Relaxed structures: Zr3Hf3N8

One point defect at a time was put into Zr3Hf3N8: Hf vacancy (6-fold site); Zr vacancy (6-fold site); Hf interstitial. The perfect cell has 28 atoms. Its lattice was held, and the atoms relaxed.

A neutral Hf vacancy (6-fold site) in Zr3Hf3N8 (Imm2), 28-atom cell, spin-polarized, relaxed in PBE:
27
Lattice="0 6.4394 0 6.4646 0 0 0 0 -9.1254" pbc="T T T"
N 1.634 0.204 -8.058
N 4.83 0.204 -8.058
Hf 0 1.614 -7.988
N 1.622 3.029 -7.907
N 4.843 3.029 -7.907
Hf 3.232 0.109 -6.783
N 0 1.755 -5.774
Zr 1.592 3.324 -5.78
Zr 4.873 3.324 -5.78
N 3.232 1.78 -5.575
N 3.232 4.795 -5.633
N 0 4.725 -5.543
Zr 0 0.041 -4.51
N 1.743 3.214 -3.491
N 4.722 3.214 -3.491
Hf 3.232 1.608 -3.422
Hf 3.232 4.828 -3.42
N 1.753 0 -3.346
N 4.712 0 -3.346
Hf 0 3.176 -2.336
N 3.232 1.428 -1.272
N 0 4.928 -1.307
N 3.232 4.875 -1.218
N 0 1.477 -1.08
Zr 1.592 6.331 -1.064
Zr 4.872 6.331 -1.064
Zr 3.232 3.106 -0.056

A neutral Zr vacancy (6-fold site) in Zr3Hf3N8 (Imm2), 28-atom cell, spin-polarized, relaxed in PBE:
27
Lattice="0 6.4394 0 6.4646 0 0 0 0 -9.1254" pbc="T T T"
N 1.446 0 -8.092
N 4.96 3.22 -8.132
N 4.903 0 -8.036
Hf 6.369 1.635 -7.919
N 1.462 3.22 -7.931
Hf 6.369 4.805 -7.919
Hf 3.14 0 -6.888
N 0.174 1.599 -5.806
N 0.174 4.84 -5.806
Zr 1.611 3.22 -5.701
N 3.046 1.586 -5.605
N 3.046 4.853 -5.605
Zr 0.097 0 -4.526
Hf 3.331 1.634 -3.489
N 1.76 3.22 -3.465
Hf 3.331 4.805 -3.489
N 4.784 0 -3.363
N 1.799 0 -3.31
N 4.742 3.22 -3.266
Hf 0.038 3.22 -2.233
N 3.234 1.487 -1.229
N 3.234 4.953 -1.229
Zr 1.619 0 -1.141
Zr 4.85 0 -1.145
N 0.005 1.498 -1.058
N 0.005 4.942 -1.058
Zr 3.198 3.22 -0.047

A neutral Hf interstitial in Zr3Hf3N8 (Imm2), 28-atom cell, relaxed in PBE:
29
Lattice="0 6.4394 0 6.4646 0 0 0 0 -9.1254" pbc="T T T"
N 5.092 6.417 -8.122
Hf 0.002 1.599 -8.014
N 4.935 3.176 -7.951
Hf 6.456 4.746 -8.018
N 1.49 3.162 -7.939
N 1.58 6.386 -7.866
Hf 3.507 6.378 -6.918
N 6.39 1.548 -5.794
N 6.406 4.629 -5.844
Zr 1.584 3.124 -5.733
Zr 4.828 3.174 -5.743
N 3.087 1.512 -5.612
N 3.085 4.772 -5.614
Hf 1.194 6.238 -5.531
Zr 6.259 1.191 -3.601
N 1.541 3.079 -3.488
N 4.743 3.089 -3.492
Hf 3.135 1.582 -3.389
Hf 3.197 4.803 -3.382
N 1.598 6.35 -3.378
N 4.612 6.382 -3.297
Hf 6.392 3.479 -2.198
N 3.174 1.5 -1.204
N 6.413 1.584 -1.226
N 3.187 4.895 -1.197
Zr 1.6 0.003 -1.113
Zr 4.767 6.432 -1.103
N 6.449 5.052 -0.989
Zr 3.198 3.188 0
